PdNi3Si4 (P21/m)

The starting structure is that of NiSi (Pnma), with 1/4 of the Ni replaced by Pd in one ordered arrangement.

Structure relaxed by PBE in a DFT program. Relaxed separately: the machine-learned potential PET-OMat-S.

Computing times, on virtual CPUs of a shared Intel Xeon (Granite Rapids) server
Method | k-points | One run
PBE | 4×9×4 | 1.7 min on 2 CPUs
r2SCAN | 4×9×4 | 2.2 min on 1 CPU
PET-OMat-S | n/a | under 1 s on 1 CPU
One run is the wall time to compute the 16-atom cell from scratch, at fixed geometry with those k-points, plus any analysis of its bands, orbitals and charges, which differs between methods.

The density of states is a broadened average over interpolated bands, and can be 20% or more from the value at the Fermi level itself. The properties listed below are for a state with no moment on Ni.

{"space_group": "P21/m (No. 11)", "abc_angstrom": [7.805, 3.4, 7.846], "angles": [90, 95.09, 90], "sites": [["Si", "2e", 0.8753, 0.25, 0.3124], ["Si", "2e", 0.2999, 0.25, 0.3828], ["Si", "2e", 0.393, 0.25, 0.7961], ["Si", "2e", 0.2133, 0.75, 0.1324], ["Ni", "2e", 0.0933, 0.75, 0.4019], ["Ni", "2e", 0.5954, 0.25, 0.4105], ["Ni", "2e", 0.4128, 0.25, 0.099], ["Pd", "2e", 0.1018, 0.25, 0.9046]]}

At 0 K, PBE finds no imaginary vibration at the zone centre.

Property | PBE | PET-OMat-S
Formation energy (eV/atom) | −0.492 | −0.469
Volume per atom (Å³) | 12.96 | 12.86
Bulk modulus (GPa) | 161 | 157
Density of states within 0.4 eV of E_F (states/eV per atom) | 0.31 | n/a
Shear modulus (GPa) | 74 | 57
Debye temperature from elasticity (K) | 483 | 427
Highest phonon at Γ (cm⁻¹) | 420 | 415

It has no band gap in PBE.